Rb3AgAu2C6N6 (P-1)

This crystal was derived from KAuC2N2 (R-3) by replacing K by Rb, then replacing 33.3% of the Au by Ag in an ordered pattern.

How was it computed?
Structure relaxed by PBE in the program VASP. Also run on that structure: the hybrid HSE06@PBE (GPAW). Relaxed separately: the machine-learned potential PET-OMat-S.

Computing times, on virtual CPUs of a shared server
Method | k-points | One run
PBE (VASP) | 3×3×3 | not given
MS2 (VASP) | 3×3×3 | not given
HSE06@PBE (GPAW) | 2×2×2 | 6.6 min on 8 CPUs
PET-OMat-S | n/a | under 1 s on 1 CPU
One run is the wall time to compute the 18-atom cell from scratch, at fixed geometry with those k-points, plus any analysis of its bands, orbitals and charges, which differs between methods.

The formation energy's elemental references include diamond-cubic C.

Where are the atoms?
The crystal is triclinic (P-1). Its primitive cell in POSCAR format:
Rb3AgAu2C6N6
1.0
8.0139 -0.0013 0.0374
4.0081 -6.9247 -0.0149
-4.0483 2.2664 -8.8825
C N Rb Ag Au
6 6 3 1 2
Direct
0.8334 0.437 0.2937
0.4412 0.0211 0.2942
0.0249 0.828 0.2894
0.1666 0.563 0.7063
0.5588 0.9789 0.7058
0.9751 0.172 0.7106
0.7366 0.3983 0.1702
0.4045 0.032 0.171
0.0365 0.7317 0.1669
0.2634 0.6017 0.8298
0.5955 0.968 0.829
0.9635 0.2683 0.8331
0 0 0
0.3443 0.3443 0.0337
0.6557 0.6557 0.9663
0 0 0.5
0 0.5 0.5
0.5 0 0.5

What is known of its stability?
At 0 K, PET-OMat-S finds a vibration that is very soft or unstable.

What does the calculation predict?
Band gap (eV): PBE gives 3.23, HSE06@PBE gives 4.37
Formation energy (eV/atom): PBE gives −0.127, PET-OMat-S gives −0.164
Volume per atom (Å³): PBE gives 27.36, PET-OMat-S gives 27.58
Bulk modulus (GPa): PET-OMat-S gives 10

In PBE the gap is direct; the conduction edge is mainly N p and Au p.